Relaxed structures: ZrGeO4

One point defect at a time was put into ZrGeO4: Zr interstitial; F interstitial. The perfect cell has 24 atoms. Its lattice was held, and the atoms relaxed.

A neutral Zr interstitial in ZrGeO4 (P4/nbm), 24-atom cell, relaxed in r2SCAN:
25
Lattice="-4.6974 0 5.1354 -4.6974 0 -5.1354 4.6974 -5.1354 0" pbc="T T T"
O -3.337 -1.426 -4.998
Ge -2.302 -2.4 -4.013
Zr -4.656 -0.029 -3.969
O -3.48 -3.339 -3.099
O -3.682 -0.978 -2.388
O -1.284 -4.225 -2.228
Zr -4.696 -2.572 -1.478
Zr 0.001 -2.56 -1.421
Zr 2.343 -5.128 -1.326
Ge -2.343 -5.124 -0.978
O -3.703 -4.151 -0.463
O 0.906 -4.04 -0.473
O -0.929 -1.094 -0.469
O -5.706 -0.996 -0.463
O -1.378 -3.714 0.141
O -5.968 -3.432 0.122
O -3.443 -1.712 0.131
Ge -2.392 -2.721 1.132
Zr -0.053 -5.112 1.156
Ge 2.34 -5.12 1.499
O -1.182 -1.816 2.03
O -3.503 -3.554 2.182
O -5.88 -1.586 2.173
O -1.004 -4.17 2.751
O -3.384 -0.898 2.895

A neutral Zr interstitial in ZrGeO4 (P4/nbm), 24-atom cell, relaxed in PBEsol:
25
Lattice="-4.6996 0 5.117 -4.6996 0 -5.117 4.6996 -5.117 0" pbc="T T T"
O -3.368 -1.439 -4.992
Ge -2.307 -2.388 -3.993
Zr -4.655 -0.033 -3.949
O -3.484 -3.348 -3.071
O -3.685 -0.994 -2.385
O -1.245 -4.196 -2.231
Zr -4.699 -2.565 -1.463
Zr 0.003 -2.544 -1.405
Zr 2.34 -5.106 -1.343
Ge -2.339 -5.095 -1.005
O 0.905 -4.039 -0.467
O -0.94 -1.073 -0.46
O -3.697 -4.129 -0.443
O -5.724 -1.005 -0.443
O -1.356 -3.681 0.125
O -5.965 -3.436 0.124
O -3.463 -1.695 0.138
Ge -2.391 -2.71 1.136
Zr -0.058 -5.09 1.152
Ge 2.339 -5.103 1.445
O -1.166 -1.798 2.034
O -3.496 -3.56 2.195
O -5.887 -1.563 2.184
O -1 -4.141 2.736
O -3.408 -0.903 2.868

A neutral F interstitial in ZrGeO4 (P4/nbm), 24-atom cell, spin-polarized, relaxed in r2SCAN:
{"group": "I422", "cell": {"a": 7.263, "c": 9.395}, "sites": [["F", "2a", 0, 0, 0], ["Ge", "8g", 0.2423, 0.2423, 0.5], ["O", "16k", 0.0658, 0.2452, 0.6295], ["O", "16k", 0.0743, 0.2639, 0.1271], ["Zr", "4d", 0, 0.5, 0.25], ["Zr", "4e", 0, 0, 0.2307]]}

A neutral F interstitial in ZrGeO4 (P4/nbm), 24-atom cell, spin-polarized, relaxed in PBEsol:
{"group": "I422", "cell": {"a": 7.236, "c": 9.399}, "sites": [["F", "2a", 0, 0, 0], ["Ge", "8g", 0.2422, 0.2422, 0.5], ["O", "16k", 0.0637, 0.2453, 0.63], ["O", "16k", 0.0728, 0.2635, 0.1278], ["Zr", "4d", 0, 0.5, 0.25], ["Zr", "4e", 0, 0, 0.2305]]}
